Crystal record: VPdSi (P-62m)

This crystal was modelled from VRuSi (P-62m; itself made from ZrRuSi by substitution) by replacing Ru by Pd.

How was it computed?
Structure relaxed by PBE in the program VASP. Relaxed separately: the machine-learned potential PET-OMat-S.

Computing times, on virtual CPUs of a shared server
Method | k-points | One run
PBE (VASP) | 6×6×9 | 2.6 min on 2 CPUs
PET-OMat-S | n/a | under 1 s on 1 CPU
One run is the wall time to compute the 9-atom cell from scratch, at fixed geometry with those k-points, plus any analysis of its bands, orbitals and charges, which differs between methods.

The density of states is a broadened average over interpolated bands, and can be 20% or more from the value at the Fermi level itself. Bulk VPdSi was computed with parallel spins. At its relaxed geometry under PBE, one antiparallel start ends about 45 meV per magnetic atom lower, so the moment, gap and stability given are not the ground state's.

Where are the atoms?
The crystal is hexagonal (P-62m). Its primitive cell in fractional coordinates:
a, b, c = 6.281, 6.281, 3.759 Å; α, β, γ = 90°, 90°, 120°
Si 0 0 0.5
Si 0.6667 0.3333 0
Si 0.3333 0.6667 0
V 0.4161 0.4161 0.5
V 0.5839 0 0.5
V 0 0.5839 0.5
Pd 0 0.2567 0
Pd 0.2567 0 0
Pd 0.7433 0.7433 0

What does the calculation predict?
Formation energy (eV/atom): PBE gives −0.472, PET-OMat-S gives −0.480
Spin moment per atom (μB): PBE gives 0.41
Volume per atom (Å³): PBE gives 14.27, PET-OMat-S gives 14.31
Bulk modulus (GPa): PET-OMat-S gives 157
Density of states at E_F (states/eV per atom): PBE gives 0.72

It has no band gap in PBE, and the states at the Fermi level are mainly V d.

What is known of its stability?
At 0 K, PET-OMat-S finds no imaginary vibration in a supercell of 72 atoms.